Relaxed structures: WAl4

Films of WAl4 with (110) faces were cut to different thicknesses. Each has the bulk's composition, and bare surfaces. Indices refer to the conventional cell of the ordered crystal (I4/m). On the tetragonal axes of the simpler crystal in which Al and W aren't told apart, (110) is of the type {310}. The in-plane lattice was held at the bulk's, and all atoms relaxed.

The (110) surface of WAl4 (I4/m), 4.6 Å film, relaxed in PBE (GPAW):
5
Lattice="4.9782 0 0 -1.2913 3.345 0 0 0 16.7788" pbc="T T F"
Al 0.114 1.966 6.613
Al 2.578 0.995 7.499
W 0 0 8.389
Al 1.109 2.35 9.28
Al 3.572 1.379 10.166

The (110) surface of WAl4 (I4/m), 9.3 Å film, relaxed in PBE (GPAW):
10
Lattice="4.9782 0 0 -1.2913 3.345 0 0 0 21.423" pbc="T T F"
Al 0.255 2.02 6.602
Al 2.683 1.036 7.453
W 0.066 0.025 8.478
Al 1.183 2.378 9.236
Al 3.531 1.363 10.293
Al 0.802 0.31 11.13
Al 1.858 2.639 12.187
W 4.267 1.647 12.945
Al 1.65 0.637 13.97
Al 2.786 2.997 14.821

The (110) surface of WAl4 (I4/m), 13.9 Å film, relaxed in PBE (GPAW):
15
Lattice="4.9782 0 0 -1.2913 3.345 0 0 0 26.0672" pbc="T T F"
Al 0.222 2.007 6.619
Al 2.652 1.024 7.497
W 0.039 0.015 8.438
Al 1.164 2.371 9.266
Al 3.537 1.366 10.294
Al 0.829 0.32 11.142
Al 1.927 2.666 12.16
W -0.646 1.673 13.034
Al 1.76 0.679 13.907
Al 2.857 3.025 14.925
Al 0.15 1.979 15.774
Al 2.522 0.974 16.802
W 3.648 3.33 17.63
Al 1.035 2.321 18.57
Al 3.465 1.338 19.449
